Relaxed structures: Bi3InSe6

In Bi3InSe6, one Bi atom in 9 (site 1 of 3) was replaced by Si, Ge or Hf. All runs used one cell of 30 atoms, in which the atoms and the lattice relaxed.

Bi3InSe6 (Cm), relaxed in r2SCAN+D3(BJ):
{"group": "Cm", "cell": {"a": 7.084, "b": 4.097, "c": 19.492, "beta": 96.82}, "sites": [["Bi", "2a", 0.0022, 0.5, 0.5082], ["Bi", "2a", 0.1032, 0, 0.3064], ["Bi", "2a", 0.4988, 0.5, 0.9981], ["In", "2a", 0.1002, 0.5, 0.8048], ["Se", "2a", 0.1927, 0.5, 0.0789], ["Se", "2a", 0.1952, 0, 0.5894], ["Se", "2a", 0.3004, 0, 0.896], ["Se", "2a", 0.3024, 0.5, 0.4067], ["Se", "2a", 0.41, 0, 0.2247], ["Se", "2a", 0.4122, 0.5, 0.739]]}

Bi3InSe6 (Cm), relaxed in r2SCAN+D3(BJ)-ATM:
{"group": "Cm", "cell": {"a": 7.093, "b": 4.101, "c": 19.604, "beta": 96.81}, "sites": [["Bi", "2a", 0.0013, 0, 0.0023], ["Bi", "2a", 0.3966, 0.5, 0.6932], ["Bi", "2a", 0.4979, 0, 0.4923], ["In", "2a", 0.3998, 0, 0.1947], ["Se", "2a", 0.0876, 0, 0.2601], ["Se", "2a", 0.0898, 0.5, 0.7743], ["Se", "2a", 0.1975, 0, 0.5933], ["Se", "2a", 0.1996, 0.5, 0.1039], ["Se", "2a", 0.305, 0.5, 0.4117], ["Se", "2a", 0.3074, 0, 0.922]]}

Si substituting for Bi (site 1 of 3) in Bi3InSe6 (Cm), 1 in 9, spin-polarized, relaxed in r2SCAN+D3(BJ):
30
Lattice="6.1232 3.539 0.0022 -6.12 3.5334 -0.0044 -2.0307 1.1724 19.4375" pbc="T T T"
Bi -2.036 3.532 0.16
Bi 2.046 3.536 0.162
Se -2.186 1.262 1.991
Se -0.001 4.551 1.991
Se -3.939 4.798 1.989
In -3.97 2.292 3.808
In 0.014 2.469 3.797
In -2.128 5.825 3.795
Se -6.113 3.529 4.847
Se -2.027 3.53 5.161
Se 2.052 3.53 5.163
Se -2.025 1.169 7.999
Se -4.083 4.704 7.994
Se 0.008 4.723 7.996
Bi -4.077 2.354 9.573
Bi 0.006 2.355 9.574
Bi -2.034 5.89 9.571
Se -6.126 3.537 11.528
Se -2.037 3.525 11.542
Se 2.052 3.54 11.545
Bi -2.042 1.179 13.505
Bi -4.078 4.714 13.478
Bi 0.002 4.713 13.48
Se -4.096 2.365 15.072
Se 0.015 2.369 15.073
Se -2.041 5.875 15.071
Se -2.029 3.292 17.99
Se -6.312 3.644 17.982
Se 2.258 3.65 17.992
Si -2.026 1.17 18.929

Si substituting for Bi (site 1 of 3) in Bi3InSe6 (Cm), 1 in 9, spin-polarized, relaxed in rVV10:
30
Lattice="6.2432 3.6095 0.0057 -6.2388 3.602 -0.0114 -2.0532 1.1854 19.2045" pbc="T T T"
Bi -2.071 3.598 0.066
Bi 2.091 3.604 0.072
Se -2.163 1.249 1.937
Se 0.002 4.71 1.941
Se -4.073 4.855 1.936
In -4.06 2.344 3.771
In 0.016 2.502 3.771
In -2.155 5.947 3.766
Se -6.232 3.598 4.915
Se -2.067 3.599 5.163
Se 2.093 3.6 5.169
Se -2.05 1.184 7.786
Se -4.151 4.79 7.779
Se 0.019 4.809 7.785
Bi -4.144 2.392 9.392
Bi 0.015 2.397 9.398
Bi -2.064 6 9.392
Se -6.239 3.602 11.387
Se -2.067 3.585 11.404
Se 2.105 3.607 11.41
Bi -2.074 1.197 13.401
Bi -4.15 4.801 13.365
Bi 0.01 4.803 13.371
Se -4.18 2.413 15.001
Se 0.03 2.416 15.003
Se -2.073 5.977 14.997
Se -2.044 3.309 17.711
Se -6.444 3.72 17.699
Se 2.356 3.725 17.717
Si -2.046 1.181 18.842

Ge substituting for Bi (site 1 of 3) in Bi3InSe6 (Cm), 1 in 9, spin-polarized, relaxed in r2SCAN+D3(BJ):
30
Lattice="6.0986 3.5263 0.0044 -6.0941 3.5184 -0.0088 -2.012 1.1616 19.3246" pbc="T T T"
Bi -2.02 3.513 0.07
Bi 2.046 3.519 0.074
Se -2.068 1.194 1.957
Se -4.025 4.715 1.954
Se 0.002 4.655 1.958
In -4.003 2.311 3.722
In 0.015 2.399 3.723
In -2.065 5.832 3.719
Se -6.086 3.514 4.922
Se -2.019 3.515 5.057
Se 2.045 3.518 5.061
Se -2.015 1.163 7.921
Se -4.055 4.685 7.916
Se 0.013 4.696 7.92
Bi -4.054 2.341 9.5
Bi 0.01 2.344 9.505
Bi -2.021 5.864 9.5
Se -6.097 3.52 11.474
Se -2.025 3.509 11.487
Se 2.047 3.525 11.491
Bi -4.059 4.693 13.424
Bi 0.005 4.695 13.429
Bi -2.031 1.172 13.455
Se -4.08 2.355 15.031
Se 0.017 2.36 15.033
Se -2.031 5.851 15.029
Se -2.001 3.306 17.871
Se -6.235 3.6 17.858
Se 2.235 3.606 17.875
Ge -1.998 1.154 19.161

Ge substituting for Bi (site 1 of 3) in Bi3InSe6 (Cm), 1 in 9, spin-polarized, relaxed in rVV10:
30
Lattice="6.2362 3.6069 0.0044 -6.2306 3.5973 -0.0087 -2.057 1.1876 19.1396" pbc="T T T"
Bi -2.068 3.595 0.002
Bi 2.089 3.601 0.006
Se -4.122 4.823 1.947
Se -2.119 1.223 1.951
Se -0.002 4.765 1.951
In -4.092 2.363 3.74
In 0.013 2.455 3.739
In -2.114 5.965 3.734
Se -6.223 3.593 4.986
Se -2.065 3.597 5.116
Se 2.089 3.596 5.121
Se -2.054 1.186 7.74
Se -4.146 4.788 7.739
Se 0.016 4.803 7.744
Bi -4.14 2.39 9.351
Bi 0.011 2.396 9.357
Bi -2.064 5.996 9.352
Se -6.231 3.598 11.353
Se -2.068 3.586 11.37
Se 2.097 3.605 11.375
Bi -4.146 4.797 13.336
Bi 0.008 4.799 13.341
Bi -2.074 1.197 13.364
Se -4.172 2.409 14.973
Se 0.023 2.413 14.975
Se -2.073 5.978 14.971
Se -2.049 3.398 17.611
Se -6.363 3.674 17.594
Se 2.269 3.682 17.615
Ge -2.043 1.18 18.989

Hf substituting for Bi (site 1 of 3) in Bi3InSe6 (Cm), 1 in 9, spin-polarized, relaxed in r2SCAN+D3(BJ):
30
Lattice="6.1444 3.5494 0.0011 -6.1428 3.5465 -0.0022 -2.0429 1.1795 19.2599" pbc="T T T"
Bi -2.045 3.545 0.02
Bi 2.052 3.548 0.021
Hf -6.142 3.546 0.092
Se -1.857 1.072 1.823
Se -4.282 4.618 1.822
Se 0.004 4.949 1.823
In 0.002 2.288 3.771
In -4.16 2.402 3.766
In -1.979 5.95 3.77
Se -2.047 3.547 4.938
Se 2.049 3.549 4.939
Se -6.141 3.545 5.131
Se -2.052 1.184 7.913
Se -4.084 4.733 7.91
Se 0.003 4.72 7.911
Bi -4.094 2.364 9.483
Bi 0.003 2.363 9.483
Bi -2.044 5.912 9.482
Se -6.144 3.547 11.441
Se -2.046 3.544 11.433
Se 2.052 3.55 11.434
Bi -2.046 1.181 13.389
Bi -4.095 4.729 13.377
Bi 0.001 4.732 13.378
Se -4.103 2.369 14.953
Se 0.006 2.367 14.954
Se -2.046 5.907 14.953
Se -2.038 3.365 17.853
Se -6.289 3.631 17.851
Se 2.211 3.632 17.854

Hf substituting for Bi (site 1 of 3) in Bi3InSe6 (Cm), 1 in 9, spin-polarized, relaxed in rVV10:
30
Lattice="6.2849 3.6312 0.0027 -6.2827 3.6273 -0.0055 -2.0816 1.2018 19.0832" pbc="T T T"
Hf -6.283 3.628 0.042
Se -1.893 1.093 1.787
Se -4.388 4.719 1.787
Se 0.005 5.072 1.79
In 0.005 2.347 3.816
In -4.248 2.452 3.803
In -2.028 6.081 3.813
Se -2.092 3.627 5.014
Se 2.098 3.629 5.017
Se -6.28 3.626 5.189
Se -2.093 1.209 7.745
Se -4.17 4.839 7.738
Se 0.009 4.823 7.741
Bi -4.184 2.415 9.343
Bi 0.008 2.413 9.347
Bi -2.084 6.045 9.344
Se -6.279 3.625 11.318
Se -2.088 3.622 11.313
Se 2.105 3.628 11.315
Bi -2.089 1.206 13.298
Bi -4.184 4.835 13.284
Bi 0.006 4.837 13.286
Se -4.194 2.421 14.882
Se 0.01 2.42 14.886
Se -2.089 6.04 14.883
Se -2.074 3.426 17.608
Se -6.433 3.714 17.606
Se 2.28 3.715 17.611
Bi -4.172 4.826 19.068
Bi 0.02 4.831 19.071

Hf substituting for Bi (site 1 of 3) in Bi3InSe6 (Cm), 1 in 9, spin-polarized, relaxed in r2SCAN+D3(BJ)-ATM:
30
Lattice="6.1514 3.5531 0.001 -6.15 3.5507 -0.0021 -2.0456 1.181 19.3644" pbc="T T T"
Bi -2.046 3.547 0.027
Bi 2.056 3.552 0.029
Hf -6.148 3.55 0.1
Se -1.857 1.072 1.83
Se -4.288 4.622 1.83
Se 0.004 4.956 1.831
In 0.001 2.289 3.783
In -4.168 2.407 3.779
In -1.98 5.958 3.782
Se -2.051 3.551 4.947
Se 2.051 3.554 4.948
Se -6.149 3.55 5.146
Se -2.054 1.186 7.975
Se -4.09 4.738 7.972
Se 0.003 4.726 7.973
Bi -4.099 2.367 9.544
Bi 0.003 2.366 9.545
Bi -2.047 5.918 9.544
Se -2.049 3.548 11.496
Se -6.151 3.551 11.504
Se 2.054 3.554 11.497
Bi -4.1 4.734 13.442
Bi 0.001 4.737 13.443
Bi -2.049 1.183 13.452
Se -4.107 2.371 15.017
Se 0.005 2.37 15.018
Se -2.048 5.915 15.017
Se -2.04 3.369 17.965
Se -6.296 3.635 17.963
Se 2.214 3.635 17.966
